Relaxed structures: Cs3RbCu2P2

Biaxial strain was applied to Cs3RbCu2P2 in the (100) plane. Positive strain is tensile. Indices refer to the conventional cell of the ordered crystal (Pm). The atoms and the rest of the lattice relaxed, so that the only stress is the imposed one.

Cs3RbCu2P2 (Pm), -1.2% biaxial strain in the (100) plane, relaxed in r2SCAN:
{"group": "Pm", "cell": {"a": 6.402, "b": 6.168, "c": 6.92, "beta": 110.74}, "sites": [["Cs", "1a", 0.0301, 0, 0.9998], ["Cs", "1a", 0.682, 0, 0.3244], ["Cs", "1b", 0.9567, 0.5, 0.6544], ["Cu", "2c", 0.4913, 0.2472, 0.8212], ["P", "1a", 0.2903, 0, 0.5988], ["P", "1b", 0.6771, 0.5, 0.0461], ["Rb", "1b", 0.2964, 0.5, 0.3328]]}

Cs3RbCu2P2 (Pm), -1.2% biaxial strain in the (100) plane, relaxed in PBEsol:
{"group": "Pm", "cell": {"a": 6.368, "b": 6.011, "c": 6.757, "beta": 110.27}, "sites": [["Cs", "1a", 0.0241, 0, 0.0009], ["Cs", "1a", 0.6791, 0, 0.329], ["Cs", "1b", 0.9614, 0.5, 0.6522], ["Cu", "2c", 0.4913, 0.2456, 0.8219], ["P", "1a", 0.279, 0, 0.5955], ["P", "1b", 0.6871, 0.5, 0.049], ["Rb", "1b", 0.3017, 0.5, 0.3284]]}

Cs3RbCu2P2 (Pm), -2.4% biaxial strain in the (100) plane, relaxed in r2SCAN:
{"group": "Pm", "cell": {"a": 6.499, "b": 6.093, "c": 6.836, "beta": 110.27}, "sites": [["Cs", "1a", 0.0247, 0, 0.0035], ["Cs", "1a", 0.6777, 0, 0.3293], ["Cs", "1b", 0.9626, 0.5, 0.6509], ["Cu", "2c", 0.4908, 0.2464, 0.821], ["P", "1a", 0.2834, 0, 0.5994], ["P", "1b", 0.6829, 0.5, 0.0444], ["Rb", "1b", 0.3024, 0.5, 0.3293]]}

Cs3RbCu2P2 (Pm), -2.4% biaxial strain in the (100) plane, relaxed in PBEsol:
{"group": "Pm", "cell": {"a": 6.465, "b": 5.938, "c": 6.675, "beta": 109.81}, "sites": [["Cs", "1a", 0.0198, 0, 0.0048], ["Cs", "1a", 0.6755, 0, 0.3339], ["Cs", "1b", 0.9664, 0.5, 0.6488], ["Cu", "2c", 0.4908, 0.2452, 0.8216], ["P", "1a", 0.2737, 0, 0.5962], ["P", "1b", 0.6918, 0.5, 0.0474], ["Rb", "1b", 0.3065, 0.5, 0.3245]]}

Cs3RbCu2P2 (Pm), -3.6% biaxial strain in the (100) plane, relaxed in r2SCAN:
{"group": "Pm", "cell": {"a": 6.609, "b": 6.018, "c": 6.752, "beta": 109.78}, "sites": [["Cs", "1a", 0.0187, 0, 0.0068], ["Cs", "1a", 0.6739, 0, 0.3349], ["Cs", "1b", 0.9687, 0.5, 0.6474], ["Cu", "2c", 0.49, 0.2462, 0.8209], ["P", "1a", 0.2782, 0, 0.6005], ["P", "1b", 0.6878, 0.5, 0.0427], ["Rb", "1b", 0.3079, 0.5, 0.3246]]}

Cs3RbCu2P2 (Pm), -3.6% biaxial strain in the (100) plane, relaxed in PBEsol:
{"group": "Pm", "cell": {"a": 6.583, "b": 5.865, "c": 6.593, "beta": 109.38}, "sites": [["Cs", "1a", 0.0132, 0, 0.0076], ["Cs", "1a", 0.6727, 0, 0.3404], ["Cs", "1b", 0.9724, 0.5, 0.6454], ["Cu", "2c", 0.4899, 0.2453, 0.8215], ["P", "1a", 0.27, 0, 0.5976], ["P", "1b", 0.6955, 0.5, 0.0455], ["Rb", "1b", 0.3115, 0.5, 0.3192]]}

Cs3RbCu2P2 (Pm), -3.6% biaxial strain in the (100) plane, other dimensions held, relaxed in r2SCAN:
{"group": "Pm", "cell": {"a": 6.29, "b": 6.018, "c": 6.752, "beta": 110.58}, "sites": [["Cs", "1a", 0.0305, 0, 0.0026], ["Cs", "1a", 0.6795, 0, 0.3301], ["Cs", "1b", 0.9557, 0.5, 0.6513], ["Cu", "2c", 0.4918, 0.2474, 0.8215], ["P", "1a", 0.2817, 0, 0.5938], ["P", "1b", 0.6871, 0.5, 0.0526], ["Rb", "1b", 0.2969, 0.5, 0.3255]]}

Cs3RbCu2P2 (Pm), -3.6% biaxial strain in the (100) plane, other dimensions held, relaxed in PBEsol:
{"group": "Pm", "cell": {"a": 6.25, "b": 5.865, "c": 6.593, "beta": 109.99}, "sites": [["Cs", "1a", 0.0266, 0, 0.0041], ["Cs", "1a", 0.6767, 0, 0.3342], ["Cs", "1b", 0.9592, 0.5, 0.6498], ["Cu", "2c", 0.4919, 0.2462, 0.8218], ["P", "1a", 0.2713, 0, 0.5905], ["P", "1b", 0.6965, 0.5, 0.0555], ["Rb", "1b", 0.301, 0.5, 0.321]]}
